Relaxed structures: MgNi2Al

The crystal structure of MgNi2Al was changed from P4/mmm to Fm-3m or P63/mmc. The composition was held, and the atoms and the lattice relaxed within each structure's symmetry.

MgNi2Al (P4/mmm), relaxed in PBEsol (our DFT code):
{"group": "P4/mmm", "cell": {"a": 2.862, "c": 6.203}, "sites": [["Al", "1b", 0, 0, 0.5], ["Mg", "1a", 0, 0, 0], ["Ni", "2h", 0.5, 0.5, 0.2778]]}

MgNi2Al (P4/mmm), relaxed in vdW-DF-cx (VASP):
{"group": "P4/mmm", "cell": {"a": 2.881, "c": 6.172}, "sites": [["Al", "1b", 0, 0, 0.5], ["Mg", "1a", 0, 0, 0], ["Ni", "2h", 0.5, 0.5, 0.2769]]}

MgNi2Al (P4/mmm), relaxed in mBEEF (VASP):
{"group": "P4/mmm", "cell": {"a": 2.862, "c": 6.156}, "sites": [["Al", "1b", 0, 0, 0.5], ["Mg", "1a", 0, 0, 0], ["Ni", "2h", 0.5, 0.5, 0.2771]]}

MgNi2Al (P4/mmm), relaxed in SCAN (VASP):
{"group": "P4/mmm", "cell": {"a": 2.859, "c": 6.121}, "sites": [["Al", "1b", 0, 0, 0.5], ["Mg", "1a", 0, 0, 0], ["Ni", "2h", 0.5, 0.5, 0.2773]]}

MgNi2Al (P4/mmm), relaxed in HSE06 (our DFT code):
{"group": "P4/mmm", "cell": {"a": 2.861, "c": 6.244}, "sites": [["Al", "1b", 0, 0, 0.5], ["Mg", "1a", 0, 0, 0], ["Ni", "2h", 0.5, 0.5, 0.2787]]}

MgNi2Al (Fm-3m), relaxed in r2SCAN (our DFT code):
{"group": "Fm-3m", "cell": {"a": 5.854}, "sites": [["Al", "4b", 0, 0, 0.5], ["Mg", "4a", 0, 0, 0], ["Ni", "8c", 0.25, 0.25, 0.25]]}

MgNi2Al (Fm-3m), relaxed in PBEsol (our DFT code):
{"group": "Fm-3m", "cell": {"a": 5.849}, "sites": [["Al", "4b", 0, 0, 0.5], ["Mg", "4a", 0, 0, 0], ["Ni", "8c", 0.25, 0.25, 0.25]]}

MgNi2Al (Fm-3m), relaxed in vdW-DF-cx (VASP):
{"group": "Fm-3m", "cell": {"a": 5.868}, "sites": [["Al", "4b", 0, 0, 0.5], ["Mg", "4a", 0, 0, 0], ["Ni", "8c", 0.25, 0.25, 0.25]]}

MgNi2Al (Fm-3m), relaxed in HSE06 (our DFT code):
{"group": "Fm-3m", "cell": {"a": 5.864}, "sites": [["Al", "4b", 0, 0, 0.5], ["Mg", "4a", 0, 0, 0], ["Ni", "8c", 0.25, 0.25, 0.25]]}

MgNi2Al (P63/mmc), relaxed in PBEsol (our DFT code):
{"group": "P6_3/mmc", "cell": {"a": 4.035, "c": 7.757}, "sites": [["Al", "2a", 0, 0, 0], ["Mg", "2c", "1/3", "2/3", 0.25], ["Ni", "4f", "1/3", "2/3", 0.5788]]}

MgNi2Al (P63/mmc), relaxed in vdW-DF-cx (VASP):
{"group": "P6_3/mmc", "cell": {"a": 4.047, "c": 7.781}, "sites": [["Al", "2a", 0, 0, 0], ["Mg", "2c", "1/3", "2/3", 0.25], ["Ni", "4f", "1/3", "2/3", 0.5795]]}

MgNi2Al (P63/mmc), relaxed in mBEEF (VASP):
{"group": "P6_3/mmc", "cell": {"a": 4.018, "c": 7.824}, "sites": [["Al", "2a", 0, 0, 0], ["Mg", "2c", "1/3", "2/3", 0.25], ["Ni", "4f", "1/3", "2/3", 0.5757]]}

MgNi2Al (P63/mmc), relaxed in SCAN (VASP):
{"group": "P6_3/mmc", "cell": {"a": 4.002, "c": 7.776}, "sites": [["Al", "2a", 0, 0, 0], ["Mg", "2c", "1/3", "2/3", 0.25], ["Ni", "4f", "1/3", "2/3", 0.5779]]}

MgNi2Al (P63/mmc), relaxed in HSE06 (our DFT code):
{"group": "P6_3/mmc", "cell": {"a": 4.046, "c": 7.814}, "sites": [["Al", "2a", 0, 0, 0], ["Mg", "2c", "1/3", "2/3", 0.25], ["Ni", "4f", "1/3", "2/3", 0.5754]]}

MgNi2Al (P63/mmc), relaxed in LDA (SIESTA):
{"group": "P6_3/mmc", "cell": {"a": 3.998, "c": 7.64}, "sites": [["Al", "2a", 0, 0, 0], ["Mg", "2c", "1/3", "2/3", 0.25], ["Ni", "4f", "1/3", "2/3", 0.5798]]}
